Relaxed structures: RuAl

The outermost plane of Al on both faces of a (110) film of RuAl was replaced by Si, Ti or Ta. The film has 8 atoms in its cell. They relaxed, at the in-plane lattice that an earlier step gave it.

A (110) film of RuAl, about 8 Å thick, relaxed in PBE (VASP):
8
Lattice="3.0033 0 0 0 4.2473 0 0 0 19.3701" pbc="T T F"
Ru 1.502 0 6.523
Al 0 2.124 6.516
Al 0 0 8.629
Ru 1.502 2.124 8.638
Ru 1.502 0 10.732
Al 0 2.124 10.741
Ru 1.502 2.124 12.847
Al 0 0 12.854

A (110) film of RuAl, about 8 Å thick, with Si for the outermost Al, relaxed in PBE (VASP):
8
Lattice="3.0033 0 0 0 4.2473 0 0 0 19.3393" pbc="T T F"
Ru 1.502 0 6.499
Si 0 2.124 6.645
Al 0 0 8.594
Ru 1.502 2.124 8.609
Ru 1.502 0 10.731
Al 0 2.124 10.745
Si 0 0 12.694
Ru 1.502 2.124 12.841

A (110) film of RuAl, about 8 Å thick, with Ti for the outermost Al, relaxed in PBE (VASP):
8
Lattice="3.0033 0 0 0 4.2473 0 0 0 19.3393" pbc="T T F"
Ru 1.502 0 6.477
Ti 0 2.124 6.482
Al 0 0 8.6
Ru 1.502 2.124 8.592
Ru 1.502 0 10.748
Al 0 2.124 10.739
Ti 0 0 12.857
Ru 1.502 2.124 12.862

A (110) film of RuAl, about 8 Å thick, with Ta for the outermost Al, relaxed in PBE (VASP):
8
Lattice="3.0033 0 0 0 4.2473 0 0 0 19.3393" pbc="T T F"
Ru 1.502 0 6.445
Ta 0 2.124 6.401
Al 0 0 8.598
Ru 1.502 2.124 8.584
Al 0 2.124 10.742
Ru 1.502 0 10.755
Ta 0 0 12.939
Ru 1.502 2.124 12.894
